Relaxed structures: C7H10O5

Hydrostatic pressure was applied to C7H10O5. The atoms and the lattice relaxed at each pressure.

C7H10O5 (P21), at 0.5 GPa, relaxed in r2SCAN+D3(BJ) (doubtful: two programs disagree under rVV10):
{"group": "P2_1", "cell": {"a": 5.092, "b": 7.608, "c": 9.511, "beta": 93.69}, "sites": [["C", "2a", 0.0001, 0.886, 0.9608], ["C", "2a", 0.082, 0.642, 0.6951], ["C", "2a", 0.1021, 0.5989, 0.5412], ["C", "2a", 0.178, 0.8799, 0.8401], ["C", "2a", 0.306, 0.7118, 0.4787], ["C", "2a", 0.3207, 0.0478, 0.8129], ["C", "2a", 0.3284, 0.6057, 0.7876], ["H", "2a", 0.0778, 0.0646, 0.2637], ["H", "2a", 0.0889, 0.1144, 0.5152], ["H", "2a", 0.1059, 0.2628, 0.0306], ["H", "2a", 0.1165, 0.9117, 0.0587], ["H", "2a", 0.1438, 0.4904, 0.059], ["H", "2a", 0.1642, 0.4623, 0.5299], ["H", "2a", 0.1787, 0.1462, 0.774], ["H", "2a", 0.3815, 0.832, 0.31], ["H", "2a", 0.4226, 0.097, 0.909], ["H", "2a", 0.4615, 0.0232, 0.734], ["O", "2a", 0.0404, 0.8245, 0.7134], ["O", "2a", 0.2383, 0.7615, 0.3472], ["O", "2a", 0.3762, 0.742, 0.8717], ["O", "2a", 0.4607, 0.4731, 0.7954], ["O", "2a", 0.4868, 0.252, 0.4591]]}

C7H10O5 (P21), at 0.5 GPa, relaxed in rVV10 (doubtful: two programs disagree under rVV10):
{"group": "P2_1", "cell": {"a": 5.069, "b": 7.623, "c": 9.587, "beta": 94.0}, "sites": [["C", "2a", 0.0009, 0.3894, 0.0379], ["C", "2a", 0.0834, 0.6391, 0.6962], ["C", "2a", 0.1022, 0.5969, 0.5422], ["C", "2a", 0.1767, 0.8812, 0.8413], ["C", "2a", 0.306, 0.7107, 0.4788], ["C", "2a", 0.3212, 0.049, 0.8122], ["C", "2a", 0.3333, 0.6049, 0.7892], ["H", "2a", 0.0764, 0.0596, 0.2633], ["H", "2a", 0.092, 0.1124, 0.5136], ["H", "2a", 0.1086, 0.2661, 0.0274], ["H", "2a", 0.1188, 0.9171, 0.0593], ["H", "2a", 0.1464, 0.4944, 0.0585], ["H", "2a", 0.165, 0.4597, 0.5302], ["H", "2a", 0.1773, 0.1474, 0.7721], ["H", "2a", 0.3788, 0.8299, 0.3082], ["H", "2a", 0.4255, 0.1003, 0.9076], ["H", "2a", 0.4631, 0.023, 0.7336], ["O", "2a", 0.0355, 0.8228, 0.7147], ["O", "2a", 0.2346, 0.7582, 0.3462], ["O", "2a", 0.3796, 0.7418, 0.8746], ["O", "2a", 0.4707, 0.4723, 0.7976], ["O", "2a", 0.4835, 0.2535, 0.4596]]}

C7H10O5 (P21), at 1 GPa, relaxed in r2SCAN+D3(BJ) (doubtful: two programs disagree under rVV10):
{"group": "P2_1", "cell": {"a": 5.04, "b": 7.548, "c": 9.431, "beta": 93.83}, "sites": [["C", "2a", 0.0036, 0.3889, 0.0381], ["C", "2a", 0.0769, 0.6412, 0.6955], ["C", "2a", 0.098, 0.5965, 0.5407], ["C", "2a", 0.176, 0.8814, 0.8407], ["C", "2a", 0.3036, 0.7102, 0.4779], ["C", "2a", 0.322, 0.0494, 0.8129], ["C", "2a", 0.3256, 0.6044, 0.7891], ["H", "2a", 0.085, 0.0639, 0.263], ["H", "2a", 0.0946, 0.1106, 0.517], ["H", "2a", 0.1126, 0.2655, 0.0295], ["H", "2a", 0.1145, 0.9142, 0.0607], ["H", "2a", 0.1473, 0.495, 0.0584], ["H", "2a", 0.1625, 0.4591, 0.5304], ["H", "2a", 0.1797, 0.1489, 0.7731], ["H", "2a", 0.3813, 0.8302, 0.3078], ["H", "2a", 0.4257, 0.0991, 0.9097], ["H", "2a", 0.464, 0.0229, 0.7337], ["O", "2a", 0.0367, 0.8254, 0.7131], ["O", "2a", 0.236, 0.7597, 0.3451], ["O", "2a", 0.3751, 0.7419, 0.8735], ["O", "2a", 0.4587, 0.4703, 0.7974], ["O", "2a", 0.4875, 0.2514, 0.4588]]}

C7H10O5 (P21), at 1 GPa, relaxed in rVV10 (doubtful: two programs disagree under rVV10):
{"group": "P2_1", "cell": {"a": 5.022, "b": 7.562, "c": 9.514, "beta": 94.19}, "sites": [["C", "2a", 0.0041, 0.3923, 0.0368], ["C", "2a", 0.0783, 0.6383, 0.6965], ["C", "2a", 0.0982, 0.5945, 0.5418], ["C", "2a", 0.1748, 0.8827, 0.842], ["C", "2a", 0.3035, 0.7091, 0.4782], ["C", "2a", 0.3223, 0.0506, 0.8122], ["C", "2a", 0.3302, 0.6034, 0.7906], ["H", "2a", 0.0834, 0.059, 0.2627], ["H", "2a", 0.0976, 0.109, 0.5153], ["H", "2a", 0.1144, 0.2687, 0.0263], ["H", "2a", 0.1175, 0.9197, 0.0611], ["H", "2a", 0.1495, 0.4988, 0.058], ["H", "2a", 0.1631, 0.4564, 0.5306], ["H", "2a", 0.1781, 0.1502, 0.7715], ["H", "2a", 0.3786, 0.8282, 0.3063], ["H", "2a", 0.4286, 0.1022, 0.9082], ["H", "2a", 0.4648, 0.0228, 0.7333], ["O", "2a", 0.0315, 0.8238, 0.7145], ["O", "2a", 0.2324, 0.7565, 0.3444], ["O", "2a", 0.3784, 0.7416, 0.8762], ["O", "2a", 0.4679, 0.4693, 0.7993], ["O", "2a", 0.4845, 0.253, 0.459]]}

C7H10O5 (P21), at 2 GPa, relaxed in r2SCAN+D3(BJ) (doubtful: two programs disagree under rVV10):
{"group": "P2_1", "cell": {"a": 4.954, "b": 7.458, "c": 9.313, "beta": 94.09}, "sites": [["C", "2a", 0.0074, 0.3941, 0.0354], ["C", "2a", 0.0684, 0.6396, 0.6962], ["C", "2a", 0.0905, 0.5927, 0.5399], ["C", "2a", 0.1732, 0.8834, 0.8419], ["C", "2a", 0.2986, 0.7082, 0.4769], ["C", "2a", 0.3214, 0.6021, 0.791], ["C", "2a", 0.3247, 0.051, 0.8119], ["H", "2a", 0.0969, 0.0625, 0.2619], ["H", "2a", 0.105, 0.105, 0.5195], ["H", "2a", 0.1149, 0.9197, 0.0641], ["H", "2a", 0.1211, 0.2707, 0.0258], ["H", "2a", 0.151, 0.5027, 0.057], ["H", "2a", 0.1592, 0.4542, 0.5309], ["H", "2a", 0.1821, 0.1524, 0.7704], ["H", "2a", 0.38, 0.8275, 0.3043], ["H", "2a", 0.4317, 0.1022, 0.9093], ["H", "2a", 0.4681, 0.0204, 0.7324], ["O", "2a", 0.0287, 0.8261, 0.7133], ["O", "2a", 0.2315, 0.7565, 0.3417], ["O", "2a", 0.3738, 0.7411, 0.8761], ["O", "2a", 0.4557, 0.466, 0.7998], ["O", "2a", 0.4905, 0.2519, 0.4579]]}

C7H10O5 (P21), at 2 GPa, relaxed in rVV10 (doubtful: two programs disagree under rVV10):
{"group": "P2_1", "cell": {"a": 4.95, "b": 7.471, "c": 9.41, "beta": 94.42}, "sites": [["C", "2a", 0.0087, 0.3976, 0.0349], ["C", "2a", 0.07, 0.6367, 0.6968], ["C", "2a", 0.0917, 0.5908, 0.541], ["C", "2a", 0.1713, 0.8845, 0.8429], ["C", "2a", 0.299, 0.7073, 0.4773], ["C", "2a", 0.3245, 0.0519, 0.8112], ["C", "2a", 0.3252, 0.601, 0.7924], ["H", "2a", 0.0946, 0.0574, 0.2619], ["H", "2a", 0.1065, 0.103, 0.5178], ["H", "2a", 0.1164, 0.9254, 0.0637], ["H", "2a", 0.1237, 0.2741, 0.0234], ["H", "2a", 0.1531, 0.5069, 0.0574], ["H", "2a", 0.161, 0.4517, 0.5311], ["H", "2a", 0.1807, 0.1537, 0.7689], ["H", "2a", 0.3778, 0.8256, 0.3034], ["H", "2a", 0.4338, 0.1049, 0.9077], ["H", "2a", 0.4682, 0.02, 0.7321], ["O", "2a", 0.0231, 0.8244, 0.7146], ["O", "2a", 0.2287, 0.7533, 0.3414], ["O", "2a", 0.3758, 0.7406, 0.8788], ["O", "2a", 0.4639, 0.4649, 0.8015], ["O", "2a", 0.488, 0.2542, 0.458]]}
